Zr2TeSe (Amm2)

This crystal was derived from TiTe (P63/mmc) by replacing Ti by Zr, then replacing 50% of the Te by Se in an ordered pattern.

Method
Structure relaxed by r2SCAN in a DFT program. Relaxed separately: the hybrid HSE06 and PBEsol.

Computing times, on virtual CPUs of a shared AMD EPYC server
Method | k-points | One run
r2SCAN | 6×6×4 | 3 min on 1 CPU
PBEsol | 6×6×4 | 99 s on 1 CPU
r2SCAN+SOC | 6×6×4 | 2.4 min on 4 CPUs
HISS+SOC | 6×6×4 | 9 min on 16 CPUs
HSE06 | 6×6×4 | 80 s on 8 CPUs
One run is the wall time to compute the 12-atom cell from scratch, at fixed geometry with those k-points, plus any analysis of its bands, orbitals and charges, which differs between methods.

HSE06 tends to make a metal's bands too wide and its moments too large, so a GGA is often nearer to measurement. The density of states is a broadened average over interpolated bands, and can be 20% or more from the value at the Fermi level itself.

Structure
The crystal is orthorhombic (Amm2). Its primitive cell in extended XYZ format, in Å:
12
Lattice="0.0141 6.3477 0 -5.4762 3.1617 0 0 0 7.6317" pbc="T T T"
Zr -0.166 0.096 0.042
Zr -1.742 3.116 0.039
Zr -3.556 6.298 0.039
Zr -0.166 0.096 3.774
Zr -1.742 3.116 3.777
Zr -3.556 6.298 3.777
Se -5.435 5.293 1.908
Se -1.812 5.247 1.908
Se -1.851 1.069 5.724
Te -3.694 2.133 1.908
Te -3.651 4.18 5.724
Te -5.432 7.419 5.724

Properties
Property | Method and value
Formation energy (eV/atom) | r2SCAN gives −1.172, HSE06 gives −1.196, PBEsol gives −1.139
Volume per atom (Å³) | r2SCAN gives 22.14, HSE06 gives 21.63, PBEsol gives 21.26
Bulk modulus (GPa) | r2SCAN gives 106, HSE06 gives 114, PBEsol gives 115
Density of states within 0.4 eV of E_F (states/eV per atom) | r2SCAN gives 0.44, HSE06 gives 0.32, PBEsol gives 0.42

It has no band gap in r2SCAN, and the states at the Fermi level are mainly Zr d. It has none in HISS+SOC or HSE06 either.

Stability
At 0 K, PBEsol finds no imaginary vibration at the zone centre, though the machine-learned potential PET-OMat-S finds a vibration that is very soft or unstable. Its r2SCAN energy of mixing from ZrTe and ZrSe in the P63/mmc structure is +39 meV/atom.